Relaxed structures: Zn2HfSnO6

Films of Zn2HfSnO6 with (010) faces were cut to different thicknesses. Each has the bulk's composition, and bare surfaces. Indices refer to the conventional cell of the ordered crystal (P21/c). The in-plane lattice was held at the bulk's, and all atoms relaxed.

The (010) surface of Zn2HfSnO6 (P21/c), 5.4 Å film, relaxed in PBEsol (VASP):
20
Lattice="5.3063 0 0 -0.0296 7.8196 0 0 0 17.5158" pbc="T T F"
O 3.776 0.571 6.104
Zn 2.617 1.933 6.65
O 3.443 3.681 6.664
O 0.75 2.005 7.204
Zn 2.783 5.588 7.337
Hf 5.128 0.059 7.353
O 4.72 5.854 7.397
Sn 5.119 3.793 7.747
O 1.786 7.24 7.889
O 1.583 4.464 8.485
O 4.251 0.554 9.031
O 4.454 3.33 9.627
Sn 2.451 7.703 9.769
O 2.082 1.944 10.118
Zn 0.144 1.678 10.178
Hf 2.46 3.969 10.163
O 3.388 5.915 10.312
Zn 5.256 5.843 10.866
O 0.775 7.591 10.852
O 1.108 4.481 11.411

The (010) surface of Zn2HfSnO6 (P21/c), 8.0 Å film, relaxed in PBEsol (VASP):
30
Lattice="5.3063 0 0 -0.0296 7.8196 0 0 0 20.1923" pbc="T T F"
O 3.745 0.35 6.347
O 3.733 3.657 6.299
Zn 2.831 1.989 6.529
O 0.914 1.944 6.963
Hf 5.284 0.176 7.501
Sn 0.001 3.754 7.458
Zn 2.905 5.848 7.642
O 4.854 5.875 7.702
O 1.764 4.356 8.25
O 1.768 7.294 8.292
O 4.438 0.603 9.198
O 4.409 3.344 9.22
Zn -0.004 5.836 9.792
Sn 2.653 0 10.096
O 1.933 1.953 10.071
Hf 2.638 3.91 10.096
O 3.343 5.866 10.121
Zn 5.281 1.984 10.4
O 0.868 4.476 10.973
O 0.839 7.217 10.994
O 3.509 0.525 11.9
O 3.513 3.463 11.943
O 0.423 1.945 12.491
Zn 2.372 1.971 12.55
Sn 5.275 4.066 12.734
Hf -0.008 7.644 12.691
O 4.362 5.876 13.229
Zn 2.446 5.831 13.664
O 1.531 7.47 13.845
O 1.544 4.163 13.893

The (010) surface of Zn2HfSnO6 (P21/c), 10.7 Å film, relaxed in PBEsol (VASP):
40
Lattice="5.3063 0 0 -0.0296 7.8196 0 0 0 22.8688" pbc="T T F"
O 3.854 0.496 6.162
Zn 2.771 1.984 6.543
O 3.593 3.766 6.496
O 0.867 1.998 6.991
Hf 5.243 0.141 7.441
Zn 2.853 5.655 7.522
Sn 5.244 3.744 7.592
O 4.771 5.883 7.846
O 1.831 7.278 8.035
O 1.661 4.384 8.403
O 4.313 0.67 9.044
O 4.404 3.425 9.403
Sn 2.545 0.009 9.911
O 1.773 1.927 9.892
Zn 5.149 5.728 10.006
Hf 2.519 3.762 10.167
O 3.18 5.868 10.356
Zn 5.151 1.842 10.48
O 0.765 7.29 10.875
O 0.923 4.527 11.241
O 3.591 0.617 11.627
O 3.433 3.381 11.994
Zn 2.483 5.752 12.388
O 0.541 1.958 12.513
Hf 5.157 7.672 12.702
Zn 2.511 1.818 12.862
Sn 5.183 3.919 12.958
O 4.412 5.837 12.976
O 1.736 7.335 13.465
O 1.645 4.58 13.825
O 4.329 0.474 14.466
O 4.499 3.368 14.834
O 2.133 1.973 15.023
Zn 0.214 1.745 15.346
Sn 2.576 7.654 15.277
Hf 2.575 4.05 15.428
O 3.505 5.907 15.877
Zn 0.103 5.894 16.326
O 0.925 7.676 16.373
O 1.186 4.406 16.707
